ZrMnIr2 (Pmmm)

ZrMnIr2 was derived from HfMnIr2 (P4/mmm) by replacing Hf by Zr.

How was it computed?
We optimised the atoms and lattice with plane-wave PBEsol in VASP, keeping the symmetry. We then ran r2SCAN (VASP) on the result. For comparison we relaxed it with the machine-learned potential MACE-MPA-0.

Computing times, on virtual CPUs of a shared Intel Xeon server
Method | k-points | One run
PBEsol (VASP) | 10×9×5 | not given
r2SCAN (VASP) | 10×9×5 | not given
MACE-MPA-0 | n/a | under 1 s on 1 CPU
PBEsol+DMFT (w2dynamics) | 16×14×14 | 7.4 min on 8 CPUs
One run is the wall time to compute the 8-atom cell from scratch, at fixed geometry with those k-points, plus any analysis of its bands, orbitals and charges, which differs between methods. DMFT's k-points and times are for primitive cells, which can have fewer atoms, and one run covers its bands and all the iterations of its loop.

To within 0.02 Å, the relaxed crystal has the higher symmetry P4/mmm. In a test of crystals so near a higher symmetry, about one in twenty had stopped over 1 meV per atom short of its minimum. The formation energy's elemental references include antiferromagnetic fcc Mn. The density of states is a broadened average over interpolated bands, and can be 20% or more from the value at the Fermi level itself. Bulk ZrMnIr2 was computed with one antiparallel order, which can lower its symmetry. At its relaxed geometry under PBEsol, the parallel order ends about 145 meV per magnetic atom higher, and no other order was tried.

Where are the atoms?
The crystal is orthorhombic (Pmmm). Its 8-atom cell in fractional coordinates:
a, b, c = 3.648, 4.081, 8.19 Å; α, β, γ = 90°, 90°, 90°
Mn 0 0.5 0.25
Mn 0 0.5 0.75
Zr 0 0 0
Zr 0 0 0.5
Ir 0.5 0 0.25
Ir 0.5 0.5 0
Ir 0.5 0 0.75
Ir 0.5 0.5 0.5

What does the calculation predict?
Property | Method and value
Formation energy (eV/atom) | PBEsol gives −0.573, MACE-MPA-0 gives −0.574
Volume per atom (Å³) | PBEsol gives 15.24, MACE-MPA-0 gives 15.71
Bulk modulus (GPa) | MACE-MPA-0 gives 203
Density of states within 0.4 eV of E_F (states/eV per atom) | PBEsol gives 0.60, r2SCAN gives 0.35

It has no band gap in PBEsol, and the states at the Fermi level are mainly Ir d and Mn d. Dynamical mean-field theory (PBEsol+DMFT in w2dynamics; U = 6 eV and J = 0.76 eV on Mn d) describes the paramagnet at 600 K. Such results depend on U and J. The paramagnet is a bad metal, in which d electrons of Mn scatter too strongly to form quasiparticles, so it has no mass enhancement. It has unscreened d moments of up to 3.5 μB.

What is known of its stability?
At 0 K, MACE-MPA-0 finds no imaginary vibration in a supercell of 32 atoms.